Orthorhombic NaS2TaO7 from first principles

This crystal was modelled from AgSe2TaO7 (Cmcm) by replacing Se by S, then replacing Ag by Na.

How was it computed?
VASP relaxed the cell in r2SCAN+D3(BJ), with PBE PAW potentials (O, Na_pv, S, Ta_pv), a 520 eV cutoff, Gaussian smearing of 0.02 eV. That geometry also served for G0W0@PBE (VASP).

Computing times, on virtual CPUs of a shared AMD EPYC server
Method | k-points | One run
r2SCAN+D3(BJ) (VASP) | 4×4×3 | 3.4 min on 8 CPUs
r2SCAN (VASP) | 4×4×3 | 6 min on 6 CPUs
HSE06+D3(BJ) (VASP) | 2×2×2 | 5.5 min on 16 CPUs
G0W0@PBE (VASP) | 2×2×2 | 23 min on 16 CPUs
G0W0+BSE (VASP) | 4×4×3 | 24 min on 16 CPUs
One run is the wall time to compute the 22-atom cell from scratch, at fixed geometry with those k-points, plus any analysis of its bands, orbitals and charges, which differs between methods. The time of a method with +BSE in its name includes its semilocal bands and screening, but not the run whose gap it borrows.

The G0W0@PBE gap is rough, as its basis and k-mesh aren't fully converged. The formation energy's elemental references include the S8 molecule. Optical values are for the mean permittivity over polarisations, from direct transitions, broadened by 0.1 eV or more, and lack excitons, local fields and phonons. They have a k-mesh of their own, which can leave them a few per cent off. For G0W0@PBE they come from the transitions of r2SCAN+D3(BJ), all moved by the difference between the direct gaps, which can jump by a few tenths of an eV where that gap changes its k-point or its bands. The onset of absorption is not the band gap. In tests on known crystals, it was typically 23% too low in PBEsol and 8% too low in r2SCAN.

Where are the atoms?
The crystal is orthorhombic (Cmcm). Its primitive cell in POSCAR format:
NaS2TaO7
1.0
0 -3.7294 5.5134
0 3.7294 5.5134
-7.1598 0 0
O S Na Ta
14 4 2 2
Direct
0.4029 0.5971 0.25
0.5971 0.4029 0.75
0.0901 0.1835 0.25
0.9099 0.8165 0.75
0.1835 0.0901 0.75
0.8165 0.9099 0.25
0.8027 0.451 0.0786
0.1973 0.549 0.9214
0.1973 0.549 0.5786
0.8027 0.451 0.4214
0.451 0.8027 0.9214
0.549 0.1973 0.0786
0.549 0.1973 0.4214
0.451 0.8027 0.5786
0.9623 0.4186 0.25
0.0377 0.5814 0.75
0.4186 0.9623 0.75
0.5814 0.0377 0.25
0 0 0
0 0 0.5
0.5 0.5 0
0.5 0.5 0.5

What is known of its stability?
At 0 K, the machine-learned potential MACE-MPA-0+D3(BJ) finds a vibration that is very soft or unstable.

What does the calculation predict?
Property | r2SCAN+D3(BJ) | G0W0@PBE
Band gap (eV) | 3.06 | 4.76
Formation energy (eV/atom) | −2.013 | n/a
Volume per atom (Å³) | 13.38 | n/a
Onset of strong absorption (10 per μm), in eV | n/a | 5.73

In r2SCAN+D3(BJ) the gap is nearly direct; the valence edge is mainly O p; the conduction edge is mainly Ta d. Excitons were added by the Bethe-Salpeter equation (G0W0+BSE, in VASP), on r2SCAN bands moved rigidly to the gap of G0W0@PBE. In tests, such excitons' binding energies lay 10 to 90% above those of published calculations. The ions are held still. In a polar crystal their screening weakens the real binding, at times severalfold if it is well under 1 eV. The equation's k-mesh and limited bands can put its refractive index 5% off, or 10% near the absorption edge. Too narrow a borrowed gap puts the excitons too low by as much, and an index too high. In G0W0+BSE, the lowest direct exciton's binding energy is 0.98 eV, the lowest bright exciton's energy is 3.79 eV and the mean refractive index at 589 nm is 1.94. The binding energy counts from the smallest direct gap, and that exciton is bright.